Relaxed structures: ZrTaTe4

In ZrTaTe4, one Ta atom in 4 was replaced by Cr, Nb or Sb. All runs used one cell of 24 atoms, in which the atoms and the lattice relaxed.

ZrTaTe4 (P-3m1), relaxed in rev-vdW-DF2 (VASP):
{"group": "P-3m1", "cell": {"a": 3.791, "c": 13.511}, "sites": [["Ta", "1a", 0, 0, 0], ["Te", "2d", "1/3", "2/3", 0.1316], ["Te", "2d", "1/3", "2/3", 0.6391], ["Zr", "1b", 0, 0, 0.5]]}

Cr substituting for Ta in ZrTaTe4 (P-3m1), 1 in 4, spin-polarized, relaxed in rev-vdW-DF2 (VASP):
{"group": "P-3m1", "cell": {"a": 7.624, "c": 13.358}, "sites": [["Cr", "1a", 0, 0, 0], ["Ta", "3e", 0, 0.5, 0], ["Te", "2d", "1/3", "2/3", 0.1324], ["Te", "2d", "1/3", "2/3", 0.6409], ["Te", "6i", 0.1629, 0.3259, 0.8718], ["Te", "6i", 0.1667, 0.3334, 0.3604], ["Zr", "1b", 0, 0, 0.5], ["Zr", "3f", 0, 0.5, 0.5]]}

Nb substituting for Ta in ZrTaTe4 (P-3m1), 1 in 4, relaxed in rev-vdW-DF2 (VASP):
{"group": "P-3m1", "cell": {"a": 7.579, "c": 13.481}, "sites": [["Nb", "1a", 0, 0, 0], ["Ta", "3e", 0, 0.5, 0], ["Te", "2d", "1/3", "2/3", 0.1319], ["Te", "2d", "1/3", "2/3", 0.6394], ["Te", "6i", 0.1667, 0.3333, 0.3605], ["Te", "6i", 0.1672, 0.3344, 0.8679], ["Zr", "1b", 0, 0, 0.5], ["Zr", "3f", 0, 0.5, 0.5]]}

Sb substituting for Ta in ZrTaTe4 (P-3m1), 1 in 4, relaxed in rev-vdW-DF2 (VASP):
{"group": "P-3m1", "cell": {"a": 7.845, "c": 13.191}, "sites": [["Sb", "1a", 0, 0, 0], ["Ta", "3e", 0, 0.5, 0], ["Te", "2d", "1/3", "2/3", 0.131], ["Te", "2d", "1/3", "2/3", 0.638], ["Te", "6i", 0.1668, 0.3336, 0.3625], ["Te", "6i", 0.1758, 0.3516, 0.8673], ["Zr", "1b", 0, 0, 0.5], ["Zr", "3f", 0, 0.5, 0.5]]}
